Relaxed structures: ScHfAg

The outermost plane of Sc on both faces of a (001) film of ScHfAg was replaced by Li or Y. The film has 12 atoms in its cell. They relaxed, at the in-plane lattice that an earlier step gave it.

A (001) film of ScHfAg, about 12 Å thick ({001} on the underlying tetragonal axes), relaxed in PBEsol (our DFT code):
12
Lattice="6.3165 0 0 0 3.1628 0 0 0 23.0625" pbc="T T F"
Sc 5.563 2.372 6.551
Hf 2.394 2.372 6.719
Ag 0.736 0.791 8.511
Ag 4.039 0.791 8.496
Sc 2.362 2.372 10.39
Hf 5.543 2.372 10.514
Hf 0.774 0.791 12.549
Sc 3.955 0.791 12.672
Ag 2.278 2.372 14.566
Ag 5.58 2.372 14.552
Hf 3.923 0.791 16.344
Sc 0.753 0.791 16.512

A (001) film of ScHfAg, about 12 Å thick ({001} on the underlying tetragonal axes), relaxed in SOGGA (VASP):
12
Lattice="6.3165 0 0 0 3.1628 0 0 0 23.0625" pbc="T T F"
Sc 5.568 2.372 6.553
Hf 2.397 2.372 6.777
Ag 0.719 0.791 8.523
Ag 4.059 0.791 8.504
Sc 2.362 2.372 10.382
Hf 5.542 2.372 10.516
Hf 0.774 0.791 12.546
Sc 3.955 0.791 12.68
Ag 5.597 2.372 14.539
Ag 2.257 2.372 14.558
Hf 3.92 0.791 16.285
Sc 0.749 0.791 16.51

A (001) film of ScHfAg, about 12 Å thick ({001} on the underlying tetragonal axes), relaxed in r2SCAN (our DFT code):
12
Lattice="6.3165 0 0 0 3.1628 0 0 0 23.0625" pbc="T T F"
Sc 5.559 2.372 6.463
Hf 2.397 2.372 6.585
Ag 0.755 0.791 8.438
Ag 4.021 0.791 8.435
Sc 2.358 2.372 10.369
Hf 5.549 2.372 10.489
Hf 0.767 0.791 12.574
Sc 3.959 0.791 12.693
Ag 2.296 2.372 14.628
Ag 5.562 2.372 14.624
Hf 3.919 0.791 16.477
Sc 0.758 0.791 16.6

A (001) film of ScHfAg, about 12 Å thick ({001} on the underlying tetragonal axes), with Li for the outermost Sc, relaxed in PBEsol (our DFT code):
12
Lattice="6.3165 0 0 0 3.1628 0 0 0 22.9646" pbc="T T F"
Li 5.563 2.372 6.555
Hf 2.393 2.372 6.878
Ag 0.635 0.791 8.408
Ag 4.147 0.791 8.382
Sc 2.36 2.372 10.256
Hf 5.522 2.372 10.5
Hf 0.794 0.791 12.464
Sc 3.957 0.791 12.709
Ag 2.169 2.372 14.583
Ag 5.682 2.372 14.556
Hf 3.924 0.791 16.087
Li 0.754 0.791 16.409

A (001) film of ScHfAg, about 12 Å thick ({001} on the underlying tetragonal axes), with Li for the outermost Sc, relaxed in SOGGA (VASP):
12
Lattice="6.3165 0 0 0 3.1628 0 0 0 22.9646" pbc="T T F"
Li 5.563 2.372 6.56
Hf 2.393 2.372 6.918
Ag 0.63 0.791 8.422
Ag 4.154 0.791 8.393
Sc 2.359 2.372 10.257
Hf 5.524 2.372 10.498
Hf 0.793 0.791 12.466
Sc 3.957 0.791 12.708
Ag 5.687 2.372 14.543
Ag 2.162 2.372 14.571
Hf 3.923 0.791 16.046
Li 0.753 0.791 16.405

A (001) film of ScHfAg, about 12 Å thick ({001} on the underlying tetragonal axes), with Li for the outermost Sc, relaxed in r2SCAN (our DFT code):
12
Lattice="6.3165 0 0 0 3.1628 0 0 0 22.9646" pbc="T T F"
Li 5.557 2.372 6.431
Hf 2.385 2.372 6.767
Ag 0.631 0.791 8.325
Ag 4.134 0.791 8.309
Sc 2.352 2.372 10.228
Hf 5.525 2.372 10.485
Hf 0.792 0.791 12.48
Sc 3.964 0.791 12.737
Ag 5.686 2.372 14.64
Ag 2.182 2.372 14.656
Hf 3.932 0.791 16.197
Li 0.759 0.791 16.533

A (001) film of ScHfAg, about 12 Å thick ({001} on the underlying tetragonal axes), with Y for the outermost Sc, relaxed in PBEsol (our DFT code):
12
Lattice="6.3165 0 0 0 3.1628 0 0 0 22.9646" pbc="T T F"
Y 5.568 2.372 6.228
Hf 2.402 2.372 6.712
Ag 0.712 0.791 8.463
Ag 4.066 0.791 8.45
Sc 2.364 2.372 10.33
Hf 5.539 2.372 10.474
Hf 0.777 0.791 12.491
Sc 3.953 0.791 12.634
Ag 2.25 2.372 14.514
Ag 5.605 2.372 14.502
Hf 3.915 0.791 16.252
Y 0.749 0.791 16.737

A (001) film of ScHfAg, about 12 Å thick ({001} on the underlying tetragonal axes), with Y for the outermost Sc, relaxed in SOGGA (VASP):
12
Lattice="6.3165 0 0 0 3.1628 0 0 0 22.9646" pbc="T T F"
Y 5.571 2.372 6.246
Hf 2.404 2.372 6.763
Ag 0.699 0.791 8.475
Ag 4.082 0.791 8.459
Sc 2.364 2.372 10.324
Hf 5.54 2.372 10.476
Hf 0.777 0.791 12.489
Sc 3.953 0.791 12.64
Ag 2.234 2.372 14.506
Ag 5.618 2.372 14.489
Hf 3.913 0.791 16.202
Y 0.745 0.791 16.718

A (001) film of ScHfAg, about 12 Å thick ({001} on the underlying tetragonal axes), with Y for the outermost Sc, relaxed in r2SCAN (our DFT code):
12
Lattice="6.3165 0 0 0 3.1628 0 0 0 22.9646" pbc="T T F"
Y 5.569 2.372 6.122
Hf 2.404 2.372 6.585
Ag 0.729 0.791 8.397
Ag 4.053 0.791 8.388
Sc 2.361 2.372 10.31
Hf 5.545 2.372 10.451
Hf 0.771 0.791 12.514
Sc 3.956 0.791 12.654
Ag 2.264 2.372 14.577
Ag 5.588 2.372 14.568
Hf 3.912 0.791 16.379
Y 0.748 0.791 16.842
